Relaxed structures: BaVAsO6

In BaVAsO6, every As atom was replaced by P, Sb or Bi. Each began in the structure of BaVAsO6, and the atoms and the lattice relaxed within its symmetry.

BaVAsO6 (P312), relaxed in r2SCAN+D3(BJ) (our DFT code):
{"group": "P312", "cell": {"a": 4.973, "c": 5.716}, "sites": [["As", "1f", "2/3", "1/3", 0.5], ["Ba", "1a", 0, 0, 0], ["O", "6l", 0.3994, 0.0058, 0.684], ["V", "1d", "1/3", "2/3", 0.5]]}

BaVAsO6 (P312), relaxed in MS1 (VASP):
{"group": "P312", "cell": {"a": 5.023, "c": 5.762}, "sites": [["As", "1f", "2/3", "1/3", 0.5], ["Ba", "1a", 0, 0, 0], ["O", "6l", 0.3982, 0.0043, 0.6839], ["V", "1d", "1/3", "2/3", 0.5]]}

BaVPO6 (P312), relaxed in PBEsol (our DFT code):
{"group": "P312", "cell": {"a": 4.825, "c": 5.691}, "sites": [["Ba", "1a", 0, 0, 0], ["O", "6l", 0.4034, 0.0235, 0.6752], ["P", "1f", "2/3", "1/3", 0.5], ["V", "1d", "1/3", "2/3", 0.5]]}

BaVPO6 (P312), relaxed in r2SCAN+D3(BJ) (our DFT code):
{"group": "P312", "cell": {"a": 4.816, "c": 5.719}, "sites": [["Ba", "1a", 0, 0, 0], ["O", "6l", 0.4042, 0.0241, 0.6738], ["P", "1f", "2/3", "1/3", 0.5], ["V", "1d", "1/3", "2/3", 0.5]]}

BaVPO6 (P312), relaxed in MS1 (VASP):
{"group": "P312", "cell": {"a": 4.85, "c": 5.76}, "sites": [["Ba", "1a", 0, 0, 0], ["O", "6l", 0.4045, 0.0247, 0.6732], ["P", "1f", "2/3", "1/3", 0.5], ["V", "1d", "1/3", "2/3", 0.5]]}

BaVSbO6 (P312), relaxed in r2SCAN+D3(BJ) (our DFT code):
{"group": "P312", "cell": {"a": 5.187, "c": 5.671}, "sites": [["Ba", "1a", 0, 0, 0], ["O", "6l", 0.0141, 0.4038, 0.693], ["Sb", "1f", "2/3", "1/3", 0.5], ["V", "1d", "1/3", "2/3", 0.5]]}

BaVSbO6 (P312), relaxed in MS1 (VASP):
{"group": "P312", "cell": {"a": 5.224, "c": 5.744}, "sites": [["Ba", "1a", 0, 0, 0], ["O", "6l", 0.0146, 0.4024, 0.6913], ["Sb", "1f", "2/3", "1/3", 0.5], ["V", "1d", "1/3", "2/3", 0.5]]}

BaVBiO6 (P312), relaxed in PBEsol (our DFT code):
{"group": "P312", "cell": {"a": 5.355, "c": 5.608}, "sites": [["Ba", "1a", 0, 0, 0], ["Bi", "1f", "2/3", "1/3", 0.5], ["O", "6l", 0.0311, 0.4087, 0.7], ["V", "1d", "1/3", "2/3", 0.5]]}

BaVBiO6 (P312), relaxed in r2SCAN+D3(BJ) (our DFT code):
{"group": "P312", "cell": {"a": 5.349, "c": 5.62}, "sites": [["Ba", "1a", 0, 0, 0], ["Bi", "1f", "2/3", "1/3", 0.5], ["O", "6l", 0.0293, 0.4097, 0.6991], ["V", "1d", "1/3", "2/3", 0.5]]}

BaVBiO6 (P312), relaxed in MS1 (VASP):
{"group": "P312", "cell": {"a": 5.392, "c": 5.704}, "sites": [["Ba", "1a", 0, 0, 0], ["Bi", "1f", "2/3", "1/3", 0.5], ["O", "6l", 0.0311, 0.4081, 0.6971], ["V", "1d", "1/3", "2/3", 0.5]]}

BaVPO6 (P312), held on the lattice of BaVAsO6, relaxed in r2SCAN (our DFT code):
{"group": "P312", "cell": {"a": 4.983, "c": 5.75}, "sites": [["Ba", "1a", 0, 0, 0], ["O", "6l", 0.4104, 0.0244, 0.6725], ["P", "1f", "2/3", "1/3", 0.5], ["V", "1d", "1/3", "2/3", 0.5]]}

BaVPO6 (P312), held on the lattice of BaVAsO6, relaxed in PBEsol (our DFT code):
{"group": "P312", "cell": {"a": 4.987, "c": 5.689}, "sites": [["Ba", "1a", 0, 0, 0], ["O", "6l", 0.4094, 0.0237, 0.6746], ["P", "1f", "2/3", "1/3", 0.5], ["V", "1d", "1/3", "2/3", 0.5]]}

BaVPO6 (P312), held on the lattice of BaVAsO6, relaxed in r2SCAN+D3(BJ) (our DFT code):
{"group": "P312", "cell": {"a": 4.973, "c": 5.716}, "sites": [["Ba", "1a", 0, 0, 0], ["O", "6l", 0.4103, 0.0244, 0.6735], ["P", "1f", "2/3", "1/3", 0.5], ["V", "1d", "1/3", "2/3", 0.5]]}

BaVPO6 (P312), held on the lattice of BaVAsO6, relaxed in MS1 (VASP):
{"group": "P312", "cell": {"a": 5.023, "c": 5.762}, "sites": [["Ba", "1a", 0, 0, 0], ["O", "6l", 0.411, 0.0249, 0.6726], ["P", "1f", "2/3", "1/3", 0.5], ["V", "1d", "1/3", "2/3", 0.5]]}
